Crystal record: Ag2ZnI4 (P-42m)

Ag2ZnI4 was derived from Ag2HgI4 (P-42m) by replacing Hg by Zn.

Method
Our DFT code relaxed the cell in r2SCAN, with our DFT code's soft PAW datasets, plane waves to 500 eV, Gaussian smearing of 0.02 eV. That geometry also served for the hybrid HSE06 (our DFT code). A copy was also relaxed with PBEsol (VASP) and the machine-learned potential PET-MAD-S 1.6.

Computing times, on virtual CPUs of a shared AMD EPYC server
Method | k-points | One run
r2SCAN (our DFT code) | 4×4×4 | 46 s on 1 CPU
PBEsol (VASP) | 4×4×4 | not given
TM (VASP) | 4×4×4 | not given
HSE06 (our DFT code) | 3×3×3 | 51 s on 1 CPU
DD-PBE0 (VASP) | 3×3×3 | not given
PET-MAD-S 1.6 | n/a | under 1 s on 1 CPU
One run is the wall time to compute the 7-atom cell from scratch, at fixed geometry with those k-points, plus any analysis of its bands, orbitals and charges, which differs between methods. One run of DD-PBE0 (VASP) leaves out the run for its permittivity.

Spin-orbit coupling is left out of the properties listed below, though the crystal holds I. The formation energy's elemental references include the I2 molecule.

Structure
The crystal is tetragonal (P-42m). Its primitive cell in POSCAR format:
Ag2ZnI4
1.0
6.4691 0 0
0 6.4691 0
0 0 6.1134
Ag I Zn
2 4 1
Direct
0 0.5 0
0.5 0 0
0.7463 0.2537 0.2762
0.2537 0.2537 0.7238
0.2537 0.7463 0.2762
0.7463 0.7463 0.7238
0.5 0.5 0.5

Zn has 4 I at 2.64 Å; Ag has 4 I at 2.84 Å.

Properties
Band gap (eV): r2SCAN gives 2.43, HSE06 gives 3.07, PBEsol gives 1.83
Formation energy (eV/atom): r2SCAN gives −0.613, PBEsol gives −0.529, PET-MAD-S 1.6 gives −0.610
Volume per atom (Å³): r2SCAN gives 36.55, PBEsol gives 34.41, PET-MAD-S 1.6 gives 36.42
Mean static permittivity: r2SCAN gives 6.5, PBEsol gives 6.9
Bulk modulus (GPa): PBEsol gives 18, PET-MAD-S 1.6 gives 17
Harmonic-mean electron mass (m_e): r2SCAN gives 0.259, PBEsol gives 0.218

In r2SCAN the gap is direct; the valence edge is mainly I p and Ag d; the conduction edge is mainly Ag s and Zn s. The tight-binding model GFN1-xTB disagrees on the harmonic-mean electron mass, giving 0.370 m_e.

Stability
At 0 K, r2SCAN finds no imaginary vibration at the zone centre.